Ba2Mg2As2O (P63/mmc)

Ba2Mg2As2O was built from Ba2Mg2Sb2O (P63/mmc) by replacing Sb by As.

VASP relaxed the cell in r2SCAN, with PBE PAW potentials (O, Mg, As, Ba_sv_GW), a 520 eV cutoff, Gaussian smearing of 0.02 eV. That geometry also served for the hybrid HSE06 (VASP). A copy was also relaxed with PBEsol (VASP).

Computing times, on virtual CPUs of a shared Intel Xeon server
Method | k-points | One run
r2SCAN (VASP) | 6×6×1 | 3.4 min on 2 CPUs
PBEsol (VASP) | 6×6×1 | 3.3 min on 1 CPU
r2SCAN+D4 (VASP) | 6×6×1 | 26 min on 1 CPU
TASK (VASP) | 6×6×1 | 5.2 min on 1 CPU
HSE06 (VASP) | 4×4×1 | 4.5 min on 4 CPUs
N12-SX (VASP) | 4×4×1 | 5 min on 4 CPUs
One run is the wall time to compute the 14-atom cell from scratch, at fixed geometry with those k-points, plus any analysis of its bands, orbitals and charges, which differs between methods.

For the thermal conductivity, force constants were fitted to randomly displaced supercells, with k-meshes of their own, for the phonons' Boltzmann equation with three-phonon, four-phonon and isotope scattering. The crystal is perfect, ordered and at its 0 K volume, and conduction and scattering by electrons are left out. With r2SCAN or PBEsol, half of about 90 measured crystals came within a fifth and nine in ten within a factor of 2, not counting the softest and most anharmonic, for which no value is given. Where no program gave Born charges under r2SCAN, PBEsol's were used, which in eleven tests changed a value by up to 4%. A random alloy can conduct several times less than an ordered one, and tens of times less if its masses differ widely. A learned potential lacks long-range dipole forces, and is typically 10 to 25% from DFT.

Hexagonal, P63/mmc (No. 194), with a = 4.545 Å, c = 19.549 Å
O 2c (1/3, 2/3, 1/4)
Mg 4f (1/3, 2/3, 0.1476)
As 4f (2/3, 1/3, 0.1105)
Ba 2a (0, 0, 0), 2b (0, 0, 1/4)

Method | Band gap (eV) | Formation energy (eV/atom) | Volume per atom (Å³) | Mean lattice thermal conductivity at 300 K (W/(m K))
r2SCAN | 1.50 | −1.705 | 24.98 | 3.79
HSE06 | 1.77 | n/a | n/a | n/a
PBEsol | 1.06 | −1.506 | 24.35 | 3.46

In r2SCAN the gap is indirect; the valence edge is mainly As p. TASK in the program VASP disagrees on the band gap, giving 2.25 eV.

At 0 K, r2SCAN finds no imaginary vibration at the zone centre.